Relaxed structures: ScCoCuIn

One point defect at a time was put into ScCoCuIn: Cu-on-Sc antisite; In-on-Cu antisite; In vacancy. The perfect cell has 32 atoms. Its lattice was held, and the atoms relaxed.

A neutral Cu-on-Sc antisite in ScCoCuIn (F-43m), 32-atom cell, spin-polarized, relaxed in PBEsol (doubtful):
{"group": "F-43m", "cell": {"a": 12.458}, "sites": [["Co", "16e", 0.1185, 0.1185, 0.1185], ["Co", "16e", 0.1244, 0.1244, 0.6244], ["Cu", "4a", 0, 0, 0], ["Cu", "16e", 0.1168, 0.1168, 0.8832], ["Cu", "16e", 0.1248, 0.1248, 0.3752], ["In", "4c", 0.25, 0.25, 0.25], ["In", "4d", 0.25, 0.25, 0.75], ["In", "24f", 0, 0, 0.2519], ["Sc", "4b", 0, 0, 0.5], ["Sc", "24g", 0.0004, 0.25, 0.75]]}

A neutral Cu-on-Sc antisite in ScCoCuIn (F-43m), 32-atom cell, spin-polarized, relaxed in r2SCAN (doubtful):
{"group": "F-43m", "cell": {"a": 12.698}, "sites": [["Co", "16e", 0.1183, 0.1183, 0.1183], ["Co", "16e", 0.1249, 0.1249, 0.6249], ["Cu", "4a", 0, 0, 0], ["Cu", "16e", 0.1192, 0.1192, 0.8808], ["Cu", "16e", 0.1252, 0.1252, 0.3748], ["In", "4c", 0.25, 0.25, 0.25], ["In", "4d", 0.25, 0.25, 0.75], ["In", "24f", 0, 0, 0.2525], ["Sc", "4b", 0, 0, 0.5], ["Sc", "24g", 0.0007, 0.25, 0.75]]}

A neutral In-on-Cu antisite in ScCoCuIn (F-43m), 32-atom cell, spin-polarized, relaxed in PBEsol:
{"group": "F-43m", "cell": {"a": 12.458}, "sites": [["Co", "4c", 0.25, 0.25, 0.25], ["Co", "4d", 0.25, 0.25, 0.75], ["Co", "24f", 0, 0, 0.2473], ["Cu", "4b", 0, 0, 0.5], ["Cu", "24g", 0.0005, 0.25, 0.75], ["In", "4a", 0, 0, 0], ["In", "16e", 0.1238, 0.1238, 0.3762], ["In", "16e", 0.1299, 0.1299, 0.8701], ["Sc", "16e", 0.1238, 0.1238, 0.6238], ["Sc", "16e", 0.1305, 0.1305, 0.1305]]}

A neutral In-on-Cu antisite in ScCoCuIn (F-43m), 32-atom cell, spin-polarized, relaxed in r2SCAN (doubtful):
{"group": "F-43m", "cell": {"a": 12.698}, "sites": [["Co", "4c", 0.25, 0.25, 0.25], ["Co", "4d", 0.25, 0.25, 0.75], ["Co", "24f", 0, 0, 0.2481], ["Cu", "4b", 0, 0, 0.5], ["Cu", "24g", 0.0001, 0.25, 0.25], ["In", "4a", 0, 0, 0], ["In", "16e", 0.1241, 0.1241, 0.3759], ["In", "16e", 0.1301, 0.1301, 0.8699], ["Sc", "16e", 0.1242, 0.1242, 0.6242], ["Sc", "16e", 0.1303, 0.1303, 0.1303]]}

A neutral In vacancy in ScCoCuIn (F-43m), 32-atom cell, spin-polarized, relaxed in PBEsol:
{"group": "F-43m", "cell": {"a": 12.458}, "sites": [["Co", "16e", 0.1256, 0.1256, 0.1256], ["Co", "16e", 0.1291, 0.1291, 0.6291], ["Cu", "16e", 0.126, 0.126, 0.374], ["Cu", "16e", 0.1307, 0.1307, 0.8693], ["In", "4c", 0.25, 0.25, 0.25], ["In", "24f", 0, 0, 0.2498], ["Sc", "4a", 0, 0, 0], ["Sc", "4b", 0, 0, 0.5], ["Sc", "24g", 0.0016, 0.25, 0.75]]}

A neutral In vacancy in ScCoCuIn (F-43m), 32-atom cell, spin-polarized, relaxed in r2SCAN (doubtful):
{"group": "F-43m", "cell": {"a": 12.698}, "sites": [["Co", "16e", 0.1256, 0.1256, 0.1256], ["Co", "16e", 0.1282, 0.1282, 0.6282], ["Cu", "16e", 0.126, 0.126, 0.374], ["Cu", "16e", 0.1281, 0.1281, 0.8719], ["In", "4c", 0.25, 0.25, 0.25], ["In", "24f", 0, 0, 0.2498], ["Sc", "4a", 0, 0, 0], ["Sc", "4b", 0, 0, 0.5], ["Sc", "24g", 0.0019, 0.25, 0.75]]}
